La4AgO7 (C2/m)

The starting structure is a calculated one, made by putting other elements into a structure from the Materials Project or the Crystallography Open Database and relaxing it with the learned potential PET-OMat.

Structure relaxed by r2SCAN in the program VASP. Relaxed separately: PBEsol (VASP) and the machine-learned potential SevenNet-0.

Computing times, on virtual CPUs of a shared Intel Xeon server
Method | k-points | One run
r2SCAN (VASP) | 8×8×8 | 3.6 min on 16 CPUs
PBEsol (VASP) | 8×8×8 | 2.8 min on 16 CPUs
SevenNet-0 | n/a | under 1 s on 1 CPU
One run is the wall time to compute the 12-atom cell from scratch, at fixed geometry with those k-points, plus any analysis of its bands, orbitals and charges, which differs between methods.

A machine-learned potential finds that this structure, once disturbed, distorts and gains at least 5 meV per atom. The density of states is a broadened average over interpolated bands, and can be 20% or more from the value at the Fermi level itself.

data_La4AgO7
_symmetry_space_group_name_H-M 'C2/m'
_symmetry_Int_Tables_number 12
_cell_length_a 13.352
_cell_length_b 4.167
_cell_length_c 9.377
_cell_angle_alpha 90
_cell_angle_beta 133.62
_cell_angle_gamma 90
loop_
_atom_site_label
_atom_site_fract_x
_atom_site_fract_y
_atom_site_fract_z
O1 0 0.5 0
O2 0.0902 0 0.8836
O3 0.2027 0 0.5522
O4 0.3646 0 0.3058
Ag1 0 0 0
La1 0.7503 0 0.1597
La2 0.5841 0 0.3883

At 0 K, SevenNet-0 finds it unstable, with imaginary vibration in a supercell of 24 atoms (down to 110i cm⁻¹).

Property | Method and value
Formation energy (eV/atom) | r2SCAN gives −3.185, PBEsol gives −2.981, SevenNet-0 gives −2.915
Volume per atom (Å³) | r2SCAN gives 15.74, PBEsol gives 15.33, SevenNet-0 gives 16.11
Bulk modulus (GPa) | SevenNet-0 gives 95
Density of states within 0.4 eV of E_F (states/eV per atom) | r2SCAN gives 0.06, PBEsol gives 0.06

It has no band gap in r2SCAN, and the states at the Fermi level are mainly O p and Ag d.